Crystal record: Mg2SiTe2Se2 (Fmm2)

Mg2SiTe2Se2 was derived from Mg2GeSe4 (I-42m) by replacing Ge by Si, then replacing 50% of the Se by Te in an ordered pattern.

Method
Our DFT code relaxed the cell in r2SCAN, with our DFT code's soft PAW datasets, plane waves to 500 eV, Gaussian smearing of 0.02 eV. That geometry also served for the hybrid HSE06 (VASP). A copy was also relaxed with PBEsol (our DFT code).

Computing times, on virtual CPUs of a shared AMD EPYC server
Method | k-points | One run
r2SCAN (our DFT code) | 5×5×5 | 74 s on 1 CPU
PBEsol (our DFT code) | 5×5×5 | 48 s on 1 CPU
r2SCAN+D4 (our DFT code) | 5×5×5 | 37 s on 1 CPU
HSE06 (VASP) | 3×3×3 | not given
HSEsol+SOC (our DFT code) | 3×3×3 | 3.2 min on 4 CPUs
One run is the wall time to compute the 7-atom cell from scratch, at fixed geometry with those k-points, plus any analysis of its bands, orbitals and charges, which differs between methods.

Spin-orbit coupling is left out of the properties listed below, though the crystal holds Te.

Structure
data_Mg2SiTe2Se2
_symmetry_space_group_name_H-M 'Fmm2'
_symmetry_Int_Tables_number 42
_cell_length_a 8.856
_cell_length_b 9.192
_cell_length_c 10.554
_cell_angle_alpha 90
_cell_angle_beta 90
_cell_angle_gamma 90
loop_
_atom_site_label
_atom_site_fract_x
_atom_site_fract_y
_atom_site_fract_z
Mg1 0.25 0.25 0.2395
Si1 0 0 0.009
Se1 0 0.2176 0.1148
Te1 0.2544 0 0.3911

Stability
At 0 K, r2SCAN finds no imaginary vibration at the zone centre. Its r2SCAN energy of mixing from Mg2SiSe4 and Mg2SiTe4 in the I-42m structure is +9 meV/atom.

Properties
Property | Method and value
Band gap (eV) | r2SCAN gives 2.43, HSE06 gives 2.91, PBEsol gives 2.00
Formation energy (eV/atom) | r2SCAN gives −0.825, PBEsol gives −0.646
Volume per atom (Å³) | r2SCAN gives 30.69, PBEsol gives 29.78
Mean static permittivity | r2SCAN gives 7.6, PBEsol gives 8.7
Bulk modulus (GPa) | PBEsol gives 26
Harmonic-mean electron mass (m_e) | r2SCAN gives 0.671, PBEsol gives 0.649

In r2SCAN the gap is indirect; the valence edge is mainly Te p; the conduction edge is mainly Te p and Si s. HLE16 in the program VASP disagrees on the harmonic-mean electron mass, giving 1.076 m_e.